Computed properties of BaCaCdSb2 (Cmc21)

The starting structure is a calculated one from the Open Quantum Materials Database.

We optimised the atoms and lattice with plane-wave r2SCAN in our DFT code, keeping the symmetry. We then ran G0W0@r2SCAN (VASP) on the result.

Computing times, on virtual CPUs of a shared AMD EPYC server
Method | k-points | One run
r2SCAN (our DFT code) | 5×4×5 | 3.1 min on 1 CPU
GLLB-SC (GPAW) | 5×4×5 | not given
mBEEF (VASP) | 5×4×5 | not given
M11 (VASP) | 3×2×3 | not given
HSE06 (VASP) | 3×2×3 | not given
G0W0@r2SCAN (VASP) | 2×2×2 | not given
One run is the wall time to compute the 10-atom cell from scratch, at fixed geometry with those k-points, plus any analysis of its bands, orbitals and charges, which differs between methods.

The G0W0@r2SCAN gap is rough, as its basis and k-mesh aren't fully converged. Spin-orbit coupling is left out of the properties listed below, though the crystal holds Sb. For the thermal conductivity, force constants were fitted to randomly displaced supercells, with k-meshes of their own, for the phonons' Boltzmann equation with three-phonon, four-phonon and isotope scattering. The crystal is perfect, ordered and at its 0 K volume, and conduction and scattering by electrons are left out. With r2SCAN or PBEsol, half of about 90 measured crystals came within a fifth and nine in ten within a factor of 2, not counting the softest and most anharmonic, for which no value is given. Heat that tunnels between modes is added, by Wigner's formula. A random alloy can conduct several times less than an ordered one, and tens of times less if its masses differ widely. A learned potential lacks long-range dipole forces, and is typically 10 to 25% from DFT.

Property | Method and value
Band gap (eV) | r2SCAN gives 0.64, G0W0@r2SCAN gives 0.97
Formation energy (eV/atom) | r2SCAN gives −1.071
Volume per atom (Å³) | r2SCAN gives 33.46
Mean lattice thermal conductivity at 300 K (W/(m K)) | r2SCAN gives 1.52

In r2SCAN the gap is indirect; the valence edge is mainly Sb p. M11 typically makes a semiconductor's gap 4.2 eV too wide. The hybrid M11 in the program VASP disagrees on the band gap, giving 5.35 eV. PBEsol in our DFT code disagrees on the band gap, giving 0.20 eV.

At 0 K, r2SCAN finds no imaginary vibration at the zone centre.

The crystal is orthorhombic (Cmc21). Its primitive cell in JSON:
{"lattice_angstrom": [[4.7541, 0.0, 0.0], [0.0, 0.0, 7.4811], [2.377, -9.4083, 0.0]], "species": ["Ca", "Ca", "Cd", "Cd", "Sb", "Sb", "Sb", "Sb", "Ba", "Ba"], "fractional": [[0.0212, 0.8002, 0.9575], [0.9788, 0.3002, 0.0425], [0.4061, 0.6318, 0.1877], [0.5939, 0.1318, 0.8123], [0.1661, 0.0176, 0.6679], [0.8339, 0.5176, 0.3321], [0.4418, 0.0174, 0.1165], [0.5582, 0.5174, 0.8835], [0.1978, 0.4986, 0.6044], [0.8022, 0.9986, 0.3956]]}